Relaxed structures: Cd5SSe3Te

One point defect at a time was put into Cd5SSe3Te: Se vacancy (site 2 of 3); S-on-Se antisite (site 2 of 3). The perfect cell has 30 atoms. Its lattice was held, and the atoms relaxed.

Cd5SSe3Te (Cm), relaxed in HSE06:
{"group": "Cm", "cell": {"a": 7.56, "b": 4.365, "c": 18.027, "beta": 98.04}, "sites": [["Cd", "2a", 0.102, 0.5, 0.8059], ["Cd", "2a", 0.2026, 0, 0.6079], ["Cd", "2a", 0.3033, 0.5, 0.4096], ["Cd", "2a", 0.3955, 0, 0.1864], ["Cd", "2a", 0.4963, 0.5, 0.9891], ["S", "2a", 0.4487, 0.5, 0.8462], ["Se", "2a", 0.0522, 0.5, 0.6568], ["Se", "2a", 0.153, 0, 0.4589], ["Se", "2a", 0.346, 0, 0.0381], ["Te", "2a", 0.2504, 0.5, 0.2511]]}

Cd5SSe3Te (Cm), relaxed in PBEsol:
{"group": "Cm", "cell": {"a": 7.481, "b": 4.319, "c": 17.84, "beta": 98.04}, "sites": [["Cd", "2a", 0.1021, 0.5, 0.8064], ["Cd", "2a", 0.2028, 0, 0.6086], ["Cd", "2a", 0.3036, 0.5, 0.4105], ["Cd", "2a", 0.3952, 0, 0.1853], ["Cd", "2a", 0.4959, 0.5, 0.9884], ["S", "2a", 0.4485, 0.5, 0.8456], ["Se", "2a", 0.0523, 0.5, 0.657], ["Se", "2a", 0.1532, 0, 0.4592], ["Se", "2a", 0.3457, 0, 0.0377], ["Te", "2a", 0.2506, 0.5, 0.2515]]}

Cd5SSe3Te (Cm), relaxed in r2SCAN:
{"group": "Cm", "cell": {"a": 7.551, "b": 4.36, "c": 17.993, "beta": 98.04}, "sites": [["Cd", "2a", 0.1021, 0.5, 0.8062], ["Cd", "2a", 0.2027, 0, 0.6082], ["Cd", "2a", 0.3033, 0.5, 0.4099], ["Cd", "2a", 0.3954, 0, 0.1861], ["Cd", "2a", 0.4962, 0.5, 0.9889], ["S", "2a", 0.4486, 0.5, 0.8458], ["Se", "2a", 0.0523, 0.5, 0.6569], ["Se", "2a", 0.1531, 0, 0.4591], ["Se", "2a", 0.3458, 0, 0.0377], ["Te", "2a", 0.2505, 0.5, 0.2512]]}

Cd5SSe3Te (Cm), relaxed in r2SCAN+rVV10:
{"group": "Cm", "cell": {"a": 7.51, "b": 4.336, "c": 17.897, "beta": 98.04}, "sites": [["Cd", "2a", 0.1021, 0.5, 0.8064], ["Cd", "2a", 0.2028, 0, 0.6084], ["Cd", "2a", 0.3034, 0.5, 0.4099], ["Cd", "2a", 0.3953, 0, 0.1858], ["Cd", "2a", 0.4961, 0.5, 0.9888], ["S", "2a", 0.4485, 0.5, 0.8456], ["Se", "2a", 0.0523, 0.5, 0.657], ["Se", "2a", 0.1532, 0, 0.4592], ["Se", "2a", 0.3457, 0, 0.0375], ["Te", "2a", 0.2505, 0.5, 0.2513]]}

A neutral Se vacancy (site 2 of 3) in Cd5SSe3Te (Cm), 30-atom cell, relaxed in HSE06:
29
Lattice="0 7.5601 0 6.5472 3.7801 0 -2.1824 -1.26 -17.8505" pbc="T T T"
Cd 2.171 6.293 -17.663
Cd 0.032 2.512 -17.645
Cd 4.373 2.552 -17.645
S 0.097 2.543 -15.073
S 4.433 2.593 -15.073
S 2.238 6.332 -15.089
Cd 0.048 5.068 -14.332
Cd 4.44 5.133 -14.275
Cd 2.3 8.839 -14.275
Se 0.092 5.093 -11.661
Se 4.504 5.231 -11.577
Se 2.418 8.845 -11.577
Cd 2.318 3.872 -10.849
Cd 0.147 7.632 -10.849
Cd 4.589 7.69 -10.3
Se -0.137 0.054 -8.187
Se 2.161 3.635 -8.187
Cd -0.417 2.85 -7.65
Cd 4.442 9.554 -7.65
Cd 1.636 5.984 -7.123
Te -0.102 2.533 -4.713
Te 4.325 9.985 -4.713
Te 2.101 6.253 -4.408
Cd 2.103 1.326 -3.458
Cd 4.382 4.938 -3.458
Cd -0.147 4.955 -3.315
Se 2.18 1.275 -0.769
Se 4.377 5.031 -0.769
Se 0.001 5.04 -0.67

A neutral Se vacancy (site 2 of 3) in Cd5SSe3Te (Cm), 30-atom cell, relaxed in PBEsol:
29
Lattice="0 7.4809 0 6.4787 3.7405 0 -2.1596 -1.2468 -17.6647" pbc="T T T"
Cd 0.035 2.486 -17.456
Cd 4.33 2.528 -17.456
Cd 2.144 6.225 -17.477
S 0.105 2.516 -14.906
S 4.391 2.573 -14.906
S 2.215 6.266 -14.924
Cd 0.048 5.015 -14.18
Cd 4.396 5.085 -14.12
Cd 2.282 8.746 -14.12
Se 0.086 5.037 -11.528
Se 4.466 5.198 -11.443
Se 2.416 8.749 -11.443
Cd 2.302 3.837 -10.729
Cd 0.155 7.556 -10.729
Cd 4.549 7.613 -10.143
Se -0.161 0.064 -8.095
Se 2.134 3.569 -8.095
Cd -0.452 2.854 -7.607
Cd 4.405 9.403 -7.607
Cd 1.59 5.905 -7.041
Te -0.098 2.511 -4.703
Te 4.285 9.881 -4.703
Te 2.076 6.186 -4.349
Cd 2.086 1.325 -3.434
Cd 4.35 4.884 -3.434
Cd -0.16 4.895 -3.281
Se 2.158 1.265 -0.771
Se 4.334 4.977 -0.771
Se 0.001 4.988 -0.66

A neutral Se vacancy (site 2 of 3) in Cd5SSe3Te (Cm), 30-atom cell, relaxed in r2SCAN:
29
Lattice="0 7.551 0 6.5394 3.7755 0 -2.1798 -1.2585 -17.8165" pbc="T T T"
Cd 0.034 2.51 -17.607
Cd 4.37 2.551 -17.607
Cd 2.167 6.285 -17.626
S 2.235 6.324 -15.053
S 0.104 2.539 -15.036
S 4.431 2.596 -15.036
Cd 0.046 5.06 -14.301
Cd 4.436 5.132 -14.242
Cd 2.303 8.827 -14.242
Se 0.084 5.082 -11.631
Se 4.505 5.242 -11.546
Se 2.433 8.831 -11.546
Cd 2.321 3.871 -10.835
Cd 0.154 7.625 -10.835
Cd 4.587 7.682 -10.229
Se -0.147 0.054 -8.174
Se 2.154 3.621 -8.174
Cd -0.444 2.861 -7.668
Cd 4.436 9.512 -7.668
Cd 1.621 5.97 -7.104
Te -0.1 2.53 -4.729
Te 4.321 9.975 -4.729
Te 2.098 6.245 -4.39
Cd 2.103 1.335 -3.455
Cd 4.388 4.929 -3.455
Cd -0.159 4.942 -3.309
Se 2.179 1.276 -0.769
Se 4.375 5.025 -0.769
Se 0.002 5.035 -0.665

A neutral Se vacancy (site 2 of 3) in Cd5SSe3Te (Cm), 30-atom cell, relaxed in r2SCAN+rVV10:
29
Lattice="0 7.5097 0 6.5036 3.7548 0 -2.1679 -1.2516 -17.7209" pbc="T T T"
Cd 0.039 2.497 -17.51
Cd 4.35 2.54 -17.51
Cd 2.154 6.25 -17.532
S 0.107 2.523 -14.95
S 4.406 2.586 -14.95
S 2.219 6.287 -14.969
Cd 0.041 5.03 -14.22
Cd 4.41 5.107 -14.163
Cd 2.292 8.775 -14.163
Se 0.068 5.046 -11.561
Se 4.478 5.221 -11.479
Se 2.425 8.777 -11.479
Cd 2.305 3.851 -10.777
Cd 0.151 7.58 -10.777
Cd 4.548 7.632 -10.146
Se -0.157 0.055 -8.126
Se 2.137 3.591 -8.126
Cd -0.465 2.846 -7.638
Cd 4.4 9.439 -7.638
Cd 1.628 5.947 -7.074
Te -0.089 2.521 -4.723
Te 4.307 9.927 -4.723
Te 2.094 6.215 -4.365
Cd 2.102 1.338 -3.441
Cd 4.378 4.906 -3.441
Cd -0.158 4.915 -3.291
Se 2.171 1.273 -0.77
Se 4.355 4.998 -0.77
Se 0.005 5.009 -0.658

A neutral S-on-Se antisite (site 2 of 3) in Cd5SSe3Te (Cm), 30-atom cell, relaxed in HSE06:
30
Lattice="0 7.5601 0 6.5472 3.7801 0 -2.1824 -1.26 -17.8505" pbc="T T T"
Cd 0.001 2.519 -17.654
Cd 4.364 2.521 -17.654
Cd 2.18 6.299 -17.659
S 0.004 2.518 -15.097
S 4.365 2.525 -15.097
S 2.178 6.298 -15.101
Cd -0.006 5.037 -14.368
Cd 4.364 5.048 -14.368
Cd 2.189 8.816 -14.368
Se -0.012 5.033 -11.699
Se 4.364 5.054 -11.699
Se 2.194 8.813 -11.699
Cd 0 0 -10.839
Cd 2.182 3.78 -10.839
Cd 4.365 7.56 -10.767
Se 0 0 -8.179
Se 2.183 3.78 -8.179
S 4.365 7.56 -8.194
Cd -0.066 2.559 -7.349
Cd 2.249 6.338 -7.349
Cd 4.365 10.004 -7.349
Te -0.004 2.524 -4.509
Te 2.186 6.302 -4.509
Te 4.366 10.075 -4.509
Cd 2.182 1.26 -3.346
Cd 0.001 5.04 -3.342
Cd 4.365 5.04 -3.346
Se 2.18 1.261 -0.693
Se 0.001 5.041 -0.689
Se 4.364 5.038 -0.693

A neutral S-on-Se antisite (site 2 of 3) in Cd5SSe3Te (Cm), 30-atom cell, relaxed in PBEsol:
30
Lattice="0 7.4809 0 6.4787 3.7405 0 -2.1596 -1.2468 -17.6647" pbc="T T T"
Cd 0 2.492 -17.455
Cd 4.318 2.495 -17.455
Cd 2.157 6.233 -17.461
S 0.005 2.491 -14.929
S 4.319 2.499 -14.929
S 2.155 6.232 -14.934
Cd -0.005 4.984 -14.225
Cd 4.319 4.995 -14.225
Cd 2.166 8.723 -14.225
Se -0.012 4.98 -11.58
Se 4.319 5.002 -11.58
Se 2.172 8.72 -11.58
Cd 0 0 -10.737
Cd 2.159 3.74 -10.737
Cd 4.319 7.481 -10.663
Se 0.001 0.001 -8.096
Se 2.161 3.741 -8.096
S 4.32 7.481 -8.113
Cd -0.066 2.533 -7.295
Cd 2.228 6.273 -7.295
Cd 4.32 9.897 -7.295
Te -0.004 2.498 -4.471
Te 2.163 6.236 -4.472
Te 4.32 9.969 -4.471
Cd 2.159 1.247 -3.292
Cd 0.001 4.988 -3.287
Cd 4.319 4.986 -3.292
Se 2.156 1.247 -0.678
Se 0.001 4.988 -0.673
Se 4.318 4.984 -0.678

A neutral S-on-Se antisite (site 2 of 3) in Cd5SSe3Te (Cm), 30-atom cell, relaxed in r2SCAN:
30
Lattice="0 7.551 0 6.5394 3.7755 0 -2.1798 -1.2585 -17.8165" pbc="T T T"
Cd 0 2.516 -17.617
Cd 4.359 2.518 -17.617
Cd 2.177 6.291 -17.622
S 0.005 2.514 -15.062
S 4.36 2.522 -15.062
S 2.175 6.29 -15.066
Cd -0.006 5.031 -14.344
Cd 4.359 5.042 -14.344
Cd 2.187 8.805 -14.344
Se -0.012 5.027 -11.679
Se 4.359 5.048 -11.679
Se 2.192 8.802 -11.679
Cd 0 0 -10.824
Cd 2.18 3.775 -10.824
Cd 4.36 7.551 -10.751
Se 0.001 0.001 -8.167
Se 2.181 3.776 -8.167
S 4.36 7.551 -8.182
Cd -0.066 2.556 -7.34
Cd 2.246 6.331 -7.34
Cd 4.36 9.992 -7.34
Te -0.004 2.52 -4.503
Te 2.183 6.295 -4.503
Te 4.361 10.063 -4.503
Cd 2.18 1.259 -3.334
Cd 0 5.034 -3.33
Cd 4.36 5.034 -3.334
Se 2.177 1.259 -0.685
Se 0.001 5.034 -0.681
Se 4.359 5.032 -0.685

A neutral S-on-Se antisite (site 2 of 3) in Cd5SSe3Te (Cm), 30-atom cell, relaxed in r2SCAN+rVV10:
30
Lattice="0 7.5097 0 6.5036 3.7548 0 -2.1679 -1.2516 -17.7209" pbc="T T T"
Cd 0.001 2.502 -17.52
Cd 4.335 2.505 -17.52
Cd 2.165 6.257 -17.526
S 0.005 2.5 -14.977
S 4.336 2.509 -14.977
S 2.163 6.255 -14.982
Cd -0.006 5.003 -14.27
Cd 4.335 5.015 -14.27
Cd 2.175 8.756 -14.27
Se -0.013 4.999 -11.618
Se 4.335 5.021 -11.618
Se 2.18 8.754 -11.618
Cd 0 0 -10.768
Cd 2.168 3.754 -10.768
Cd 4.336 7.51 -10.694
Se 0.001 0.001 -8.124
Se 2.169 3.755 -8.124
S 4.336 7.51 -8.14
Cd -0.066 2.542 -7.303
Cd 2.234 6.297 -7.303
Cd 4.337 9.936 -7.303
Te -0.003 2.507 -4.482
Te 2.171 6.26 -4.483
Te 4.337 10.008 -4.482
Cd 2.168 1.252 -3.313
Cd 0 5.007 -3.307
Cd 4.336 5.007 -3.313
Se 2.165 1.252 -0.679
Se 0.001 5.007 -0.673
Se 4.335 5.004 -0.679
